Crystal record: Mn2Fe2Ni3Pt9 (I4/mmm)

This crystal was modelled from MnFeNi6 (P4/mmm; itself made from Ni3Fe by substitution) by replacing 75% of the Ni by Pt in an ordered pattern.

Method
We optimised the atoms and lattice with plane-wave PBE in VASP, keeping the symmetry. For comparison we relaxed it with the machine-learned potential PET-OMat-S.

Computing times, on virtual CPUs of a shared server
Method | k-points | One run
PBE (VASP) | 6×6×6 | 5.5 min on 16 CPUs
PET-OMat-S | n/a | under 1 s on 1 CPU
One run is the wall time to compute the 16-atom cell from scratch, at fixed geometry with those k-points, plus any analysis of its bands, orbitals and charges, which differs between methods.

The density of states is a broadened average over interpolated bands, and can be 20% or more from the value at the Fermi level itself. The formation energy's elemental references include antiferromagnetic fcc Mn. Bulk Mn2Fe2Ni3Pt9 was computed with parallel spins. At its relaxed geometry under PBE, one antiparallel start ends about 20 meV per magnetic atom higher, and no other order was tried.

Properties
Property | Method and value
Formation energy (eV/atom) | PBE gives −0.274, PET-OMat-S gives −0.278
Spin moment per atom (μB) | PBE gives 1.21
Volume per atom (Å³) | PBE gives 14.20, PET-OMat-S gives 14.14
Bulk modulus (GPa) | PET-OMat-S gives 159
Density of states within 0.4 eV of E_F (states/eV per atom) | PBE gives 0.80

It has no band gap in PBE, and the states at the Fermi level are mainly Pt d and Ni d.

Stability
At 0 K, PET-OMat-S finds no imaginary vibration in a supercell of 64 atoms. Its PBE energy of mixing from MnFeNi6 and MnFePt6 in the P4/mmm structure is −37 meV/atom.

Structure
Tetragonal, I4/mmm (No. 139), with a = 5.493 Å, c = 15.058 Å
Mn 4c (0, 1/2, 0)
Fe 4d (0, 1/2, 1/4)
Pt 16m (0.248, 0.248, 0.1297), 2b (0, 0, 1/2)
Ni 2a (0, 0, 0), 4e (0, 0, 0.2501)